Relaxed structures: HgSe

In HgSe, one Hg atom in 12 was replaced by Mg, Si or Mn. All runs used one cell of 24 atoms, in which the atoms and the lattice relaxed.

Mg substituting for Hg in HgSe (P3221), 1 in 12, relaxed in r2SCAN+rVV10:
24
Lattice="8.707 0 0 -4.3535 7.2711 -0.1527 0 -0.1979 9.8139" pbc="T T T"
Hg 5.924 2.556 -0.047
Se 2.09 -0.033 1.636
Se 6.469 -0.033 1.636
Se -0.08 3.635 1.563
Se 4.274 3.57 1.556
Hg 1.57 4.649 3.166
Hg 5.804 4.726 3.195
Hg 8.06 1.003 3.285
Hg 3.673 1.076 3.259
Se 1.061 1.782 4.932
Se 5.439 1.802 4.908
Se 3.267 5.425 4.85
Se -1.17 5.509 4.866
Hg -0.775 3.518 6.439
Mg 1.678 -0.132 6.543
Hg 5.718 -0.132 6.543
Hg 3.578 3.489 6.493
Se 1.086 5.205 8.025
Se 5.414 5.226 8
Se 3.184 1.498 8.067
Se 7.621 1.582 8.082
Hg 3.707 6.004 9.648
Hg 1.451 2.281 9.738
Hg -0.681 5.931 9.674

Mg substituting for Hg in HgSe (P3221), 1 in 12, relaxed in rVV10:
24
Lattice="8.8457 0 0 -4.4228 7.4298 -0.1279 0 -0.1653 9.9787" pbc="T T T"
Hg 6 2.59 -0.026
Se -0.113 3.708 1.607
Se 4.31 3.666 1.592
Se 2.098 -0.028 1.663
Se 6.556 -0.028 1.663
Hg 1.577 4.785 3.224
Hg 3.72 1.137 3.311
Hg 5.883 4.864 3.265
Hg 8.186 1.042 3.355
Se 3.327 5.577 4.939
Se 1.099 1.832 5.04
Se 5.549 1.88 4.985
Se -1.166 5.668 4.963
Hg -0.786 3.622 6.568
Hg 3.637 3.587 6.609
Mg 1.74 -0.11 6.652
Hg 5.819 -0.11 6.652
Se 5.522 5.377 8.137
Se 3.256 1.542 8.215
Se 7.75 1.632 8.238
Se 1.126 5.33 8.192
Hg 3.763 6.167 9.822
Hg 1.46 2.345 9.913
Hg -0.703 6.072 9.866

Si substituting for Hg in HgSe (P3221), 1 in 12, relaxed in r2SCAN+rVV10:
24
Lattice="8.7762 0 0 -4.3881 7.0387 -0.2831 0 -0.3715 9.9144" pbc="T T T"
Hg -0.607 5.91 -0.233
Se 4.316 3.399 1.541
Se -0.072 3.516 1.481
Se 2.148 -0.062 1.652
Se 6.535 -0.062 1.652
Hg 1.654 4.368 3.138
Hg 5.799 4.616 3.199
Hg -0.617 0.946 3.278
Hg 3.781 1.005 3.254
Se 1.149 1.799 4.828
Se 3.311 5.262 4.838
Se 5.508 1.694 4.955
Se -1.411 5.432 5.041
Hg -0.635 3.269 6.426
Hg 3.753 3.275 6.51
Si 1.258 -0.248 6.61
Hg 5.781 -0.248 6.61
Se 2.977 1.111 7.895
Se 1.12 4.849 7.981
Se 7.699 1.281 8.098
Se 5.537 4.744 8.108
Hg 1.41 1.927 9.738
Hg 3.772 5.597 9.658
Hg 6.042 2.175 9.798

Si substituting for Hg in HgSe (P3221), 1 in 12, relaxed in rVV10:
24
Lattice="8.8747 0 0 -4.4373 7.22 -0.2417 0 -0.3161 10.0808" pbc="T T T"
Hg -0.623 6.032 -0.189
Se 4.311 3.499 1.565
Se -0.126 3.615 1.554
Se 2.144 -0.053 1.68
Se 6.578 -0.053 1.68
Hg 1.64 4.55 3.219
Hg 5.872 4.772 3.242
Hg -0.644 1.027 3.341
Hg 3.814 1.083 3.307
Se 1.182 1.878 4.935
Se 3.371 5.446 4.938
Se 5.608 1.794 5.031
Se -1.377 5.62 5.143
Hg -0.665 3.405 6.574
Hg 3.772 3.394 6.625
Si 1.335 -0.211 6.721
Hg 5.842 -0.211 6.721
Se 3.061 1.178 8.057
Se 1.17 5.004 8.168
Se 7.808 1.353 8.262
Se 5.619 4.92 8.264
Hg 3.794 5.771 9.859
Hg 1.435 2.026 9.957
Hg 6.077 2.249 9.98

Mn substituting for Hg in HgSe (P3221), 1 in 12, spin-polarized, relaxed in r2SCAN+rVV10:
24
Lattice="8.7 0 0 -4.35 7.2565 -0.1487 0 -0.1932 9.7914" pbc="T T T"
Se 4.263 3.575 1.541
Se 2.088 -0.032 1.632
Se 6.46 -0.032 1.632
Se -0.087 3.617 1.574
Hg 1.564 4.639 3.169
Hg 5.789 4.732 3.192
Hg 8.053 0.999 3.287
Hg 3.674 1.079 3.251
Se 3.269 5.427 4.838
Se 1.071 1.746 4.945
Se 5.443 1.81 4.895
Se -1.183 5.516 4.876
Hg -0.767 3.512 6.43
Mn 1.682 -0.129 6.528
Hg 5.715 -0.129 6.528
Hg 3.583 3.487 6.477
Se 3.167 1.483 8.031
Se 1.093 5.189 8.011
Se 5.421 5.253 7.961
Se 7.62 1.572 8.069
Hg 3.703 6 9.62
Hg 1.439 2.267 9.715
Hg 5.914 2.36 9.737
Hg -0.676 5.92 9.656

Mn substituting for Hg in HgSe (P3221), 1 in 12, spin-polarized, relaxed in rVV10:
24
Lattice="8.8368 0 0 -4.4184 7.4014 -0.1278 0 -0.1655 9.9562" pbc="T T T"
Hg 5.988 2.584 -0.045
Se -0.122 3.68 1.625
Se 4.296 3.666 1.566
Se 2.097 -0.028 1.659
Se 6.537 -0.028 1.659
Hg 1.57 4.762 3.236
Hg 3.729 1.136 3.299
Hg 5.867 4.863 3.255
Hg 8.173 1.036 3.358
Se 3.332 5.573 4.927
Se 5.555 1.887 4.972
Se -1.196 5.679 4.985
Se 1.114 1.769 5.064
Mn 1.741 -0.11 6.637
Hg 5.818 -0.11 6.637
Hg -0.771 3.606 6.554
Hg 3.648 3.574 6.594
Se -3.305 5.412 8.083
Se 3.222 1.502 8.162
Se 7.751 1.608 8.221
Se 1.137 5.293 8.175
Hg -0.689 6.045 9.848
Hg 3.754 6.145 9.79
Hg 1.449 2.318 9.892
